Relaxed structures: SnGeTe2

Biaxial strain was applied to a sheet of SnGeTe2 in its plane. Positive strain is tensile. Only the atoms relaxed in the strained cells.

A sheet of SnGeTe2, +1% biaxial strain in its plane, relaxed in PBEsol (GPAW):
4
Lattice="-4.4542 0 0 0 -4.361 0 0 0 15.9181" pbc="T T F"
Te -2.08 -3.271 6.383
Ge -3.974 -1.09 6.697
Sn -1.854 -3.271 9.235
Te -4.217 -1.09 9.402

A sheet of SnGeTe2, +2% biaxial strain in its plane, relaxed in PBEsol (GPAW):
4
Lattice="-4.4983 0 0 0 -4.4042 0 0 0 15.9181" pbc="T T F"
Te -2.123 -3.303 6.397
Ge -3.997 -1.101 6.688
Sn -1.856 -3.303 9.244
Te -4.269 -1.101 9.387

A sheet of SnGeTe2, +4% biaxial strain in its plane, relaxed in PBEsol (GPAW):
4
Lattice="-4.5865 0 0 0 -4.4906 0 0 0 15.9181" pbc="T T F"
Te -2.209 -3.368 6.424
Ge -4.045 -1.123 6.673
Sn -1.854 -3.368 9.261
Te -4.377 -1.123 9.359
